Relaxed structures: Hg3Zn4Te7

In Hg3Zn4Te7, one Zn atom in 12 (site 1 of 4) was replaced by Al or Ag. All runs used one cell of 42 atoms, in which the atoms and the lattice relaxed.

Hg3Zn4Te7 (Cm), relaxed in r2SCAN:
{"group": "Cm", "cell": {"a": 7.716, "b": 4.454, "c": 25.716, "beta": 95.74}, "sites": [["Hg", "2a", 0.1429, 0.5, 0.929], ["Hg", "2a", 0.2135, 0, 0.6408], ["Hg", "2a", 0.2842, 0.5, 0.3527], ["Te", "2a", 0.0359, 0, 0.1074], ["Te", "2a", 0.1064, 0.5, 0.8191], ["Te", "2a", 0.177, 0, 0.5309], ["Te", "2a", 0.2476, 0.5, 0.2428], ["Te", "2a", 0.3241, 0, 0.9725], ["Te", "2a", 0.3948, 0.5, 0.6845], ["Te", "2a", 0.4655, 0, 0.3963], ["Zn", "2a", 0.0703, 0, 0.2111], ["Zn", "2a", 0.3585, 0, 0.0756], ["Zn", "2a", 0.4293, 0.5, 0.7877], ["Zn", "2a", 0.4999, 0, 0.4995]]}

Hg3Zn4Te7 (Cm), relaxed in PBEsol:
{"group": "Cm", "cell": {"a": 7.656, "b": 4.419, "c": 25.467, "beta": 95.75}, "sites": [["Hg", "2a", 0.1429, 0.5, 0.929], ["Hg", "2a", 0.2135, 0, 0.6409], ["Hg", "2a", 0.2843, 0.5, 0.3529], ["Te", "2a", 0.0359, 0, 0.1073], ["Te", "2a", 0.1064, 0.5, 0.819], ["Te", "2a", 0.177, 0, 0.5309], ["Te", "2a", 0.2476, 0.5, 0.2428], ["Te", "2a", 0.3241, 0, 0.9723], ["Te", "2a", 0.3948, 0.5, 0.6843], ["Te", "2a", 0.4655, 0, 0.3962], ["Zn", "2a", 0.0704, 0, 0.2113], ["Zn", "2a", 0.3586, 0, 0.0756], ["Zn", "2a", 0.4293, 0.5, 0.7878], ["Zn", "2a", 0.4999, 0, 0.4997]]}

Al substituting for Zn (site 1 of 4) in Hg3Zn4Te7 (Cm), 1 in 12, relaxed in r2SCAN:
42
Lattice="0.0322 7.7667 -0.0074 -6.6779 3.8555 -0.0148 -2.1837 1.2608 25.6296" pbc="T T T"
Te -2.224 1.286 0.697
Te -4.441 5.157 0.689
Te -6.66 9.035 0.679
Hg -6.685 6.419 1.843
Hg -4.439 2.599 1.851
Hg -2.271 6.502 1.854
Te -6.636 6.433 4.643
Te -2.167 6.442 4.65
Te -4.394 10.315 4.643
Zn -6.656 3.85 5.452
Zn -2.2 3.858 5.459
Zn -4.405 7.733 5.453
Te -6.659 3.847 8.082
Te -2.198 3.862 8.09
Te -4.412 7.737 8.083
Hg -4.442 5.161 9.2
Hg -6.66 9.035 9.19
Hg -2.195 9.052 9.2
Te -2.187 1.263 12.026
Te -4.402 5.137 12.019
Te -6.619 9.011 12.01
Zn -6.638 6.429 12.804
Zn -2.176 6.446 12.818
Zn -4.392 10.32 12.804
Te -6.638 6.429 15.455
Te -2.175 6.446 15.47
Te -4.392 10.32 15.455
Hg -6.665 3.852 16.543
Hg -4.421 7.743 16.542
Hg -2.206 3.865 16.55
Te -6.625 3.835 19.392
Te -2.171 3.838 19.399
Te -4.396 7.728 19.392
Zn -4.392 5.146 20.142
Zn -6.637 9.022 20.133
Zn -2.158 9.015 20.142
Te -6.634 9.02 22.847
Te -4.395 5.139 22.855
Te -2.153 9.021 22.855
Zn -6.647 6.436 23.706
Al -2.185 6.452 23.704
Zn -4.403 10.324 23.706

Al substituting for Zn (site 1 of 4) in Hg3Zn4Te7 (Cm), 1 in 12, relaxed in PBEsol:
42
Lattice="0.0247 7.7095 -0.0056 -6.6396 3.8334 -0.0112 -2.1811 1.2593 25.3341" pbc="T T T"
Te -2.209 1.277 0.704
Te -4.415 5.122 0.699
Te -6.621 8.972 0.707
Hg -4.403 2.58 1.831
Hg -6.641 6.371 1.826
Hg -2.244 6.445 1.831
Te -6.61 6.398 4.602
Te -2.17 6.402 4.606
Te -4.386 10.249 4.602
Zn -6.627 3.832 5.379
Zn -2.197 3.837 5.384
Zn -4.392 7.685 5.38
Te -6.626 3.827 7.996
Te -2.192 3.839 8.001
Te -4.396 7.687 7.996
Hg -2.213 1.277 9.094
Hg -4.418 5.126 9.088
Hg -6.624 8.974 9.081
Te -2.186 1.262 11.889
Te -4.39 5.11 11.883
Te -6.596 8.958 11.877
Zn -4.407 2.544 12.66
Zn -6.612 6.392 12.655
Zn -2.177 6.406 12.666
Te -6.609 6.391 15.286
Te -2.175 6.405 15.299
Te -4.38 10.252 15.286
Hg -6.628 3.83 16.354
Hg -2.196 3.839 16.359
Hg -4.403 7.691 16.354
Te -6.598 3.819 19.175
Te -2.172 3.819 19.18
Te -4.386 7.681 19.175
Zn -4.379 5.117 19.9
Zn -6.612 8.966 19.893
Zn -2.162 8.958 19.9
Te -2.182 1.267 22.599
Te -4.393 5.104 22.594
Te -6.597 8.958 22.587
Zn -6.617 6.398 23.434
Al -2.183 6.41 23.433
Zn -4.39 10.255 23.434

Ag substituting for Zn (site 1 of 4) in Hg3Zn4Te7 (Cm), 1 in 12, relaxed in r2SCAN:
42
Lattice="0.0012 7.7154 -0.0094 -6.6799 3.8566 -0.0189 -2.1726 1.2544 25.6446" pbc="T T T"
Te -2.215 1.289 0.69
Te -4.45 5.131 0.68
Te -6.673 8.997 0.706
Hg -2.22 6.426 1.792
Hg -6.671 6.454 1.803
Hg -4.47 10.266 1.803
Te -4.422 2.561 4.649
Te -6.655 6.406 4.64
Te -2.207 6.418 4.638
Zn -2.198 3.849 5.439
Zn -4.433 7.703 5.43
Zn -6.658 11.552 5.42
Te -2.198 3.847 8.095
Te -4.427 7.7 8.086
Te -6.655 11.553 8.076
Hg -2.204 1.276 9.213
Hg -4.434 5.128 9.203
Hg -6.655 8.986 9.205
Te -2.201 1.273 12.027
Te -4.429 5.126 12.017
Te -6.651 8.984 12.016
Zn -4.428 2.558 12.838
Zn -6.655 6.413 12.829
Zn -2.204 6.417 12.821
Te -4.421 2.553 15.475
Te -6.648 6.409 15.465
Te -2.197 6.413 15.454
Hg -2.196 3.852 16.622
Hg -4.42 7.696 16.615
Hg -6.659 11.549 16.603
Te -2.192 3.86 19.407
Te -4.401 7.685 19.401
Te -6.664 11.541 19.388
Zn -2.194 1.299 20.249
Zn -4.448 5.108 20.24
Zn -6.624 8.969 20.233
Te -2.182 1.353 22.867
Te -4.489 5.071 22.857
Te -6.548 8.924 22.854
Zn -4.408 2.55 23.648
Zn -6.639 6.4 23.639
Ag -2.178 6.401 23.59

Ag substituting for Zn (site 1 of 4) in Hg3Zn4Te7 (Cm), 1 in 12, relaxed in PBEsol:
42
Lattice="-0.0012 7.6486 -0.0065 -6.6257 3.8253 -0.0129 -2.1716 1.2538 25.3969" pbc="T T T"
Te -2.202 1.277 0.687
Te -4.416 5.093 0.68
Te -6.623 8.922 0.69
Hg -6.62 6.398 1.785
Hg -2.197 6.367 1.781
Hg -4.436 10.182 1.785
Te -4.399 2.547 4.603
Te -6.614 6.361 4.596
Te -2.204 6.371 4.596
Zn -2.193 3.823 5.384
Zn -4.411 7.645 5.377
Zn -6.617 11.461 5.371
Te -2.192 3.82 8.02
Te -4.404 7.641 8.014
Te -6.614 11.462 8.007
Hg -2.195 1.27 9.124
Hg -4.407 5.091 9.117
Hg -6.611 8.916 9.121
Te -2.191 1.267 11.913
Te -4.402 5.088 11.907
Te -6.607 8.913 11.907
Zn -4.399 2.541 12.715
Zn -6.609 6.364 12.709
Zn -2.194 6.365 12.698
Te -4.392 2.537 15.333
Te -6.602 6.36 15.327
Te -2.188 6.362 15.313
Hg -6.611 11.454 16.449
Hg -2.184 3.821 16.462
Hg -4.389 7.633 16.458
Te -2.184 3.831 19.226
Te -4.376 7.625 19.222
Te -6.62 11.449 19.213
Zn -4.418 5.071 20.047
Zn -6.58 8.897 20.042
Zn -2.184 1.289 20.053
Te -6.524 8.865 22.647
Te -2.177 1.334 22.656
Te -4.452 5.043 22.65
Zn -4.384 2.534 23.422
Zn -6.596 6.355 23.416
Ag -2.175 6.354 23.367
